Relaxed structures: Hf4PdCu

One point defect at a time was put into Hf4PdCu: Pd-on-Cu antisite; Pd vacancy; H interstitial. The perfect cell has 54 atoms. Its lattice was held, and the atoms relaxed.

A neutral Pd-on-Cu antisite in Hf4PdCu (P4/mmm), 54-atom cell, relaxed in r2SCAN:
{"group": "P4/mmm", "cell": {"a": 9.593, "c": 11.099}, "sites": [["Cu", "4k", 0.3324, 0.3324, 0.5], ["Cu", "4m", 0, 0.3313, 0.5], ["Hf", "2g", 0, 0, 0.1572], ["Hf", "2h", 0.5, 0.5, 0.346], ["Hf", "8r", 0.1677, 0.1677, 0.3433], ["Hf", "8r", 0.334, 0.334, 0.1599], ["Hf", "8s", 0, 0.3341, 0.1593], ["Hf", "8t", 0.1664, 0.5, 0.3455], ["Pd", "1b", 0, 0, 0.5], ["Pd", "1c", 0.5, 0.5, 0], ["Pd", "4j", 0.1667, 0.1667, 0], ["Pd", "4n", 0.1672, 0.5, 0]]}

A neutral Pd-on-Cu antisite in Hf4PdCu (P4/mmm), 54-atom cell, relaxed in PBEsol:
{"group": "P4/mmm", "cell": {"a": 9.522, "c": 10.997}, "sites": [["Cu", "4k", 0.332, 0.332, 0.5], ["Cu", "4m", 0, 0.3305, 0.5], ["Hf", "2g", 0, 0, 0.1575], ["Hf", "2h", 0.5, 0.5, 0.3465], ["Hf", "8r", 0.1676, 0.1676, 0.3432], ["Hf", "8r", 0.3342, 0.3342, 0.1603], ["Hf", "8s", 0, 0.3341, 0.1594], ["Hf", "8t", 0.1662, 0.5, 0.3458], ["Pd", "1b", 0, 0, 0.5], ["Pd", "1c", 0.5, 0.5, 0], ["Pd", "4j", 0.167, 0.167, 0], ["Pd", "4n", 0.1674, 0.5, 0]]}

A neutral Pd vacancy in Hf4PdCu (P4/mmm), 54-atom cell, relaxed in r2SCAN:
{"group": "P4/mmm", "cell": {"a": 9.593, "c": 11.099}, "sites": [["Cu", "1d", 0.5, 0.5, 0.5], ["Cu", "4k", 0.1687, 0.1687, 0.5], ["Cu", "4o", 0.1673, 0.5, 0.5], ["Hf", "2g", 0, 0, 0.3453], ["Hf", "2h", 0.5, 0.5, 0.1586], ["Hf", "8r", 0.1645, 0.1645, 0.1575], ["Hf", "8r", 0.3328, 0.3328, 0.344], ["Hf", "8s", 0, 0.3331, 0.3445], ["Hf", "8t", 0.1669, 0.5, 0.1599], ["Pd", "4j", 0.3331, 0.3331, 0], ["Pd", "4l", 0, 0.3349, 0]]}

A neutral Pd vacancy in Hf4PdCu (P4/mmm), 54-atom cell, relaxed in PBEsol:
{"group": "P4/mmm", "cell": {"a": 9.522, "c": 10.997}, "sites": [["Cu", "1d", 0.5, 0.5, 0.5], ["Cu", "4k", 0.1681, 0.1681, 0.5], ["Cu", "4o", 0.1668, 0.5, 0.5], ["Hf", "2g", 0, 0, 0.3454], ["Hf", "2h", 0.5, 0.5, 0.1593], ["Hf", "8r", 0.1641, 0.1641, 0.1571], ["Hf", "8r", 0.3327, 0.3327, 0.3444], ["Hf", "8s", 0, 0.3328, 0.3445], ["Hf", "8t", 0.1672, 0.5, 0.1603], ["Pd", "4j", 0.3331, 0.3331, 0], ["Pd", "4l", 0, 0.3368, 0]]}

A neutral H interstitial in Hf4PdCu (P4/mmm), 54-atom cell, relaxed in r2SCAN:
{"group": "Pmm2", "cell": {"a": 9.593, "b": 9.593, "c": 11.099}, "sites": [["Cu", "1d", 0.5, 0.5, 0.4991], ["Cu", "2f", 0.1665, 0.5, 0.4992], ["Cu", "2h", 0.5, 0.167, 0.4972], ["Cu", "4i", 0.1654, 0.1681, 0.4974], ["H", "1c", 0.5, 0, 0.7447], ["Hf", "1a", 0, 0, 0.3446], ["Hf", "1a", 0, 0, 0.654], ["Hf", "1d", 0.5, 0.5, 0.1578], ["Hf", "1d", 0.5, 0.5, 0.8379], ["Hf", "2e", 0.327, 0, 0.648], ["Hf", "2e", 0.3329, 0, 0.3437], ["Hf", "2f", 0.1667, 0.5, 0.158], ["Hf", "2f", 0.1668, 0.5, 0.8384], ["Hf", "2g", 0, 0.3332, 0.6536], ["Hf", "2g", 0, 0.334, 0.343], ["Hf", "2h", 0.5, 0.1669, 0.1589], ["Hf", "2h", 0.5, 0.1719, 0.8421], ["Hf", "4i", 0.1664, 0.1665, 0.1587], ["Hf", "4i", 0.1671, 0.1663, 0.8385], ["Hf", "4i", 0.3332, 0.3337, 0.3436], ["Hf", "4i", 0.3333, 0.3333, 0.6531], ["Pd", "1a", 0, 0, 0.9967], ["Pd", "2e", 0.3329, 0, 0.0003], ["Pd", "2g", 0, 0.3329, 0.9982], ["Pd", "4i", 0.332, 0.3336, 0.9982]]}

A neutral H interstitial in Hf4PdCu (P4/mmm), 54-atom cell, relaxed in PBEsol:
{"group": "Pmm2", "cell": {"a": 9.522, "b": 9.522, "c": 10.997}, "sites": [["Cu", "1d", 0.5, 0.5, 0.4989], ["Cu", "2f", 0.1665, 0.5, 0.4994], ["Cu", "2h", 0.5, 0.1672, 0.497], ["Cu", "4i", 0.165, 0.1685, 0.4971], ["H", "1c", 0.5, 0, 0.7443], ["Hf", "1a", 0, 0, 0.3447], ["Hf", "1a", 0, 0, 0.6534], ["Hf", "1d", 0.5, 0.5, 0.158], ["Hf", "1d", 0.5, 0.5, 0.8376], ["Hf", "2e", 0.327, 0, 0.6473], ["Hf", "2e", 0.3328, 0, 0.3441], ["Hf", "2f", 0.1665, 0.5, 0.1583], ["Hf", "2f", 0.1669, 0.5, 0.838], ["Hf", "2g", 0, 0.3331, 0.6534], ["Hf", "2g", 0, 0.3342, 0.3433], ["Hf", "2h", 0.5, 0.1669, 0.1593], ["Hf", "2h", 0.5, 0.1719, 0.8425], ["Hf", "4i", 0.1663, 0.1665, 0.1591], ["Hf", "4i", 0.1671, 0.1662, 0.8381], ["Hf", "4i", 0.3331, 0.3338, 0.3439], ["Hf", "4i", 0.3334, 0.3332, 0.6528], ["Pd", "1a", 0, 0, 0.9973], ["Pd", "2e", 0.333, 0, 0.0005], ["Pd", "2g", 0, 0.3326, 0.9978], ["Pd", "4i", 0.332, 0.3337, 0.9986]]}
